Relaxed structures: La2Au4GaSi3

In La2Au4GaSi3, one Si atom in 12 (4-fold site) was replaced by Ge or Pb. All runs used one cell of 40 atoms, in which the atoms and the lattice relaxed.

La2Au4GaSi3 (P-4m2), relaxed in r2SCAN:
{"group": "P-4m2", "cell": {"a": 4.386, "c": 10.357}, "sites": [["Au", "1a", 0, 0, 0], ["Au", "1b", 0.5, 0.5, 0], ["Au", "2g", 0, 0.5, 0.6304], ["Ga", "1c", 0.5, 0.5, 0.5], ["La", "2g", 0, 0.5, 0.2483], ["Si", "1d", 0, 0, 0.5], ["Si", "2g", 0, 0.5, 0.8683]]}

La2Au4GaSi3 (P-4m2), relaxed in PBEsol:
{"group": "P-4m2", "cell": {"a": 4.348, "c": 10.269}, "sites": [["Au", "1a", 0, 0, 0], ["Au", "1b", 0.5, 0.5, 0], ["Au", "2g", 0, 0.5, 0.6307], ["Ga", "1c", 0.5, 0.5, 0.5], ["La", "2g", 0, 0.5, 0.2489], ["Si", "1d", 0, 0, 0.5], ["Si", "2g", 0, 0.5, 0.8683]]}

La2Au4GaSi3 (P-4m2), relaxed in r2SCAN+rVV10:
{"group": "P-4m2", "cell": {"a": 4.367, "c": 10.318}, "sites": [["Au", "1a", 0, 0, 0], ["Au", "1b", 0.5, 0.5, 0], ["Au", "2g", 0, 0.5, 0.6303], ["Ga", "1c", 0.5, 0.5, 0.5], ["La", "2g", 0, 0.5, 0.2485], ["Si", "1d", 0, 0, 0.5], ["Si", "2g", 0, 0.5, 0.8682]]}

La2Au4GaSi3 (P-4m2), relaxed in HSE06:
{"group": "P-4m2", "cell": {"a": 4.362, "c": 10.429}, "sites": [["Au", "1a", 0, 0, 0], ["Au", "1b", 0.5, 0.5, 0], ["Au", "2g", 0, 0.5, 0.6317], ["Ga", "1c", 0.5, 0.5, 0.5], ["La", "2g", 0, 0.5, 0.2475], ["Si", "1d", 0, 0, 0.5], ["Si", "2g", 0, 0.5, 0.8676]]}

Ge substituting for Si (4-fold site) in La2Au4GaSi3 (P-4m2), 1 in 12, relaxed in r2SCAN:
{"group": "I-4m2", "cell": {"a": 8.773, "c": 20.788}, "sites": [["Au", "2c", 0, 0.5, 0.25], ["Au", "2d", 0, 0.5, 0.75], ["Au", "4e", 0, 0, 0.2501], ["Au", "8h", 0.2494, 0.2506, 0.25], ["Au", "8i", 0, 0.2494, 0.0653], ["Au", "8i", 0, 0.2577, 0.5669], ["Ga", "8g", 0.2496, 0.2496, 0.5], ["Ge", "2b", 0, 0, 0.5], ["La", "8i", 0, 0.2489, 0.8733], ["La", "8i", 0, 0.2495, 0.3739], ["Si", "2a", 0, 0, 0], ["Si", "4f", 0, 0.5, 0.0009], ["Si", "8i", 0, 0.2501, 0.6848], ["Si", "8i", 0, 0.2503, 0.1841]]}

Ge substituting for Si (4-fold site) in La2Au4GaSi3 (P-4m2), 1 in 12, relaxed in PBEsol:
{"group": "I-4m2", "cell": {"a": 8.697, "c": 20.62}, "sites": [["Au", "2c", 0, 0.5, 0.25], ["Au", "2d", 0, 0.5, 0.75], ["Au", "4e", 0, 0, 0.25], ["Au", "8h", 0.2494, 0.2506, 0.25], ["Au", "8i", 0, 0.2494, 0.0655], ["Au", "8i", 0, 0.2573, 0.5671], ["Ga", "8g", 0.2495, 0.2495, 0.5], ["Ge", "2b", 0, 0, 0.5], ["La", "8i", 0, 0.2489, 0.8737], ["La", "8i", 0, 0.2496, 0.3741], ["Si", "2a", 0, 0, 0], ["Si", "4f", 0, 0.5, 0.001], ["Si", "8i", 0, 0.2501, 0.6848], ["Si", "8i", 0, 0.2503, 0.184]]}

Ge substituting for Si (4-fold site) in La2Au4GaSi3 (P-4m2), 1 in 12, relaxed in r2SCAN+rVV10:
{"group": "I-4m2", "cell": {"a": 8.737, "c": 20.705}, "sites": [["Au", "2c", 0, 0.5, 0.25], ["Au", "2d", 0, 0.5, 0.75], ["Au", "4e", 0, 0, 0.2501], ["Au", "8h", 0.2494, 0.2506, 0.25], ["Au", "8i", 0, 0.2494, 0.0652], ["Au", "8i", 0, 0.2573, 0.5668], ["Ga", "8g", 0.2496, 0.2496, 0.5], ["Ge", "2b", 0, 0, 0.5], ["La", "8i", 0, 0.2489, 0.8736], ["La", "8i", 0, 0.2495, 0.3741], ["Si", "2a", 0, 0, 0], ["Si", "4f", 0, 0.5, 0.0009], ["Si", "8i", 0, 0.2501, 0.6847], ["Si", "8i", 0, 0.2503, 0.184]]}

Ge substituting for Si (4-fold site) in La2Au4GaSi3 (P-4m2), 1 in 12, relaxed in HSE06:
{"group": "I-4m2", "cell": {"a": 8.715, "c": 20.991}, "sites": [["Au", "2c", 0, 0.5, 0.25], ["Au", "2d", 0, 0.5, 0.75], ["Au", "4e", 0, 0, 0.2501], ["Au", "8h", 0.2495, 0.2505, 0.25], ["Au", "8i", 0, 0.2495, 0.0661], ["Au", "8i", 0, 0.2572, 0.5678], ["Ga", "8g", 0.2497, 0.2497, 0.5], ["Ge", "2b", 0, 0, 0.5], ["La", "8i", 0, 0.2488, 0.8728], ["La", "8i", 0, 0.2497, 0.3732], ["Si", "2a", 0, 0, 0], ["Si", "4f", 0, 0.5, 0.0008], ["Si", "8i", 0, 0.2502, 0.6843], ["Si", "8i", 0, 0.2503, 0.1836]]}

Pb substituting for Si (4-fold site) in La2Au4GaSi3 (P-4m2), 1 in 12, relaxed in r2SCAN:
{"group": "I-4m2", "cell": {"a": 8.775, "c": 21.1}, "sites": [["Au", "2c", 0, 0.5, 0.25], ["Au", "2d", 0, 0.5, 0.75], ["Au", "4e", 0, 0, 0.2508], ["Au", "8h", 0.2491, 0.2509, 0.25], ["Au", "8i", 0, 0.2487, 0.0667], ["Au", "8i", 0, 0.2728, 0.5707], ["Ga", "8g", 0.2486, 0.2486, 0], ["La", "8i", 0, 0.246, 0.871], ["La", "8i", 0, 0.2521, 0.3711], ["Pb", "2b", 0, 0, 0.5], ["Si", "2a", 0, 0, 0], ["Si", "4f", 0, 0.5, 0.0026], ["Si", "8i", 0, 0.2503, 0.1843], ["Si", "8i", 0, 0.2505, 0.6858]]}

Pb substituting for Si (4-fold site) in La2Au4GaSi3 (P-4m2), 1 in 12, relaxed in PBEsol:
{"group": "I-4m2", "cell": {"a": 8.699, "c": 20.924}, "sites": [["Au", "2c", 0, 0.5, 0.25], ["Au", "2d", 0, 0.5, 0.75], ["Au", "4e", 0, 0, 0.2505], ["Au", "8h", 0.249, 0.251, 0.25], ["Au", "8i", 0, 0.2486, 0.0668], ["Au", "8i", 0, 0.2725, 0.5708], ["Ga", "8g", 0.249, 0.249, 0], ["La", "8i", 0, 0.2461, 0.8715], ["La", "8i", 0, 0.2519, 0.3715], ["Pb", "2b", 0, 0, 0.5], ["Si", "2a", 0, 0, 0], ["Si", "4f", 0, 0.5, 0.003], ["Si", "8i", 0, 0.2503, 0.1842], ["Si", "8i", 0, 0.2504, 0.6858]]}

Pb substituting for Si (4-fold site) in La2Au4GaSi3 (P-4m2), 1 in 12, relaxed in r2SCAN+rVV10:
{"group": "I-4m2", "cell": {"a": 8.738, "c": 21.011}, "sites": [["Au", "2c", 0, 0.5, 0.25], ["Au", "2d", 0, 0.5, 0.75], ["Au", "4e", 0, 0, 0.2507], ["Au", "8h", 0.249, 0.251, 0.25], ["Au", "8i", 0, 0.2487, 0.0666], ["Au", "8i", 0, 0.2723, 0.5706], ["Ga", "8g", 0.2488, 0.2488, 0], ["La", "8i", 0, 0.2462, 0.8713], ["La", "8i", 0, 0.2518, 0.3714], ["Pb", "2b", 0, 0, 0.5], ["Si", "2a", 0, 0, 0], ["Si", "4f", 0, 0.5, 0.0026], ["Si", "8i", 0, 0.2504, 0.1841], ["Si", "8i", 0, 0.2505, 0.6857]]}

Pb substituting for Si (4-fold site) in La2Au4GaSi3 (P-4m2), 1 in 12, relaxed in HSE06:
{"group": "I-4m2", "cell": {"a": 8.719, "c": 21.296}, "sites": [["Au", "2c", 0, 0.5, 0.25], ["Au", "2d", 0, 0.5, 0.75], ["Au", "4e", 0, 0, 0.2509], ["Au", "8h", 0.2492, 0.2508, 0.25], ["Au", "8i", 0, 0.249, 0.0676], ["Au", "8i", 0, 0.272, 0.5712], ["Ga", "8g", 0.2481, 0.2481, 0], ["La", "8i", 0, 0.2461, 0.8702], ["La", "8i", 0, 0.2517, 0.3704], ["Pb", "2b", 0, 0, 0.5], ["Si", "2a", 0, 0, 0], ["Si", "4f", 0, 0.5, 0.0024], ["Si", "8i", 0, 0.2503, 0.184], ["Si", "8i", 0, 0.2507, 0.6852]]}
